Relaxed structures: LiAlO2

One point defect at a time was put into LiAlO2: O vacancy; F interstitial. The perfect cell has 28 atoms. Its lattice was held, and the atoms relaxed.

A neutral O vacancy in LiAlO2 (R-3m), 28-atom cell, relaxed in LDA (VASP):
{"group": "R3", "cell": {"a": 7.352, "c": 13.966}, "sites": [["Al", "3a", 0, 0, 0.4993], ["Al", "9b", 0.0465, 0.2327, 0.1673], ["Al", "9b", 0.1437, 0.7156, 0.4998], ["Li", "3a", 0, 0, 0.9996], ["Li", "9b", 0.0446, 0.2375, 0.6665], ["Li", "9b", 0.1362, 0.7166, 0.0013], ["O", "3a", 0, 0, 0.7608], ["O", "9b", 0.0461, 0.238, 0.4274], ["O", "9b", 0.0492, 0.2388, 0.9061], ["O", "9b", 0.1414, 0.7148, 0.7591], ["O", "9b", 0.142, 0.7138, 0.2394]]}

A neutral F interstitial in LiAlO2 (R-3m), 28-atom cell, spin-polarized, relaxed in LDA (VASP):
{"group": "R3", "cell": {"a": 7.352, "c": 13.966}, "sites": [["Al", "3a", 0, 0, 0.9277], ["Al", "9b", 0.0445, 0.2351, 0.5901], ["Al", "9b", 0.1346, 0.7137, 0.9316], ["F", "3a", 0, 0, 0.0933], ["Li", "3a", 0, 0, 0.4258], ["Li", "9b", 0.0414, 0.2602, 0.0926], ["Li", "9b", 0.1397, 0.7071, 0.4257], ["O", "3a", 0, 0, 0.2198], ["O", "3a", 0, 0, 0.6625], ["O", "9b", 0.0504, 0.2465, 0.3369], ["O", "9b", 0.0519, 0.2411, 0.8537], ["O", "9b", 0.1388, 0.7243, 0.6595], ["O", "9b", 0.1448, 0.7197, 0.1837]]}
